MnCdV2O7 (C2)

MnCdV2O7 was built from Mn2V2O7 (C2/m) by replacing 50% of the Mn by Cd in an ordered pattern.

The geometry is from PBE (our DFT code, 420 eV cutoff) under symmetry constraints. Single-point runs followed with the hybrid PBEsol0 (our DFT code). Values from local-orbital LDA+U (SIESTA; U = 4 eV on Mn 3d, U = 2.5 eV on V 3d) follow a separate relaxation.

Computing times, on virtual CPUs of a shared Intel Xeon (Granite Rapids) server
Method | k-points | One run
PBE (our DFT code) | 5×5×5 | 2.4 min on 2 CPUs
LDA+U (SIESTA) | 5×5×5 | not given
r2SCAN (our DFT code) | 5×5×5 | 3.3 min on 2 CPUs
PBEsol0 (our DFT code) | 3×3×3 | 3.7 min on 2 CPUs
One run is the wall time to compute the 11-atom cell from scratch, at fixed geometry with those k-points, plus any analysis of its bands, orbitals and charges, which differs between methods.

The PBEsol0 k-mesh misses a band edge, which was reached by a step of 0.23 eV along the PBE bands. The formation energy's elemental references include antiferromagnetic fcc Mn. In PBE, the conduction edge lies off the points of symmetry and was only roughly located, which at times puts the electron mass 10% or more off. Bulk MnCdV2O7 was computed with parallel spins. At its relaxed geometry under PBE, the lower of two antiparallel starts ends within 15 meV per magnetic atom, so the true order is left open.

Monoclinic, C2 (No. 5), with a = 7.013 Å, b = 8.822 Å, c = 4.997 Å, β = 104.2°
O 2a (0, 0.044, 0), 4c (0.102, 0.497, 0.783), 4c (0.255, 0.152, 0.694), 4c (0.303, 0.337, 0.269)
V 4c (0.277, 0.504, 0.094)
Cd 2b (0, 0.298, 1/2)
Mn 2b (0, 0.680, 1/2)

Mn has 6 O at 2.09 to 2.18 Å; V has 4 O at 1.70 to 1.77 Å; Cd has 6 O at 2.22 to 2.68 Å.

At 0 K, PBE finds no imaginary vibration at the zone centre.

Property | PBE | PBEsol0 | LDA+U
Band gap (eV) | 0.84 | 3.07 | 1.31
Formation energy (eV/atom) | −2.030 | n/a | n/a
Spin moment per atom (μB) | 0.45 | 0.45 | 0.45
Volume per atom (Å³) | 13.62 | n/a | 12.85
Bulk modulus (GPa) | 81 | n/a | n/a
Harmonic-mean electron mass (m_e) | 1.991 | n/a | n/a

In PBE the valence edge is mainly Mn d and O p; the conduction edge is mainly V d. In Quantum ESPRESSO, PBE gives a band gap of 0.92 eV.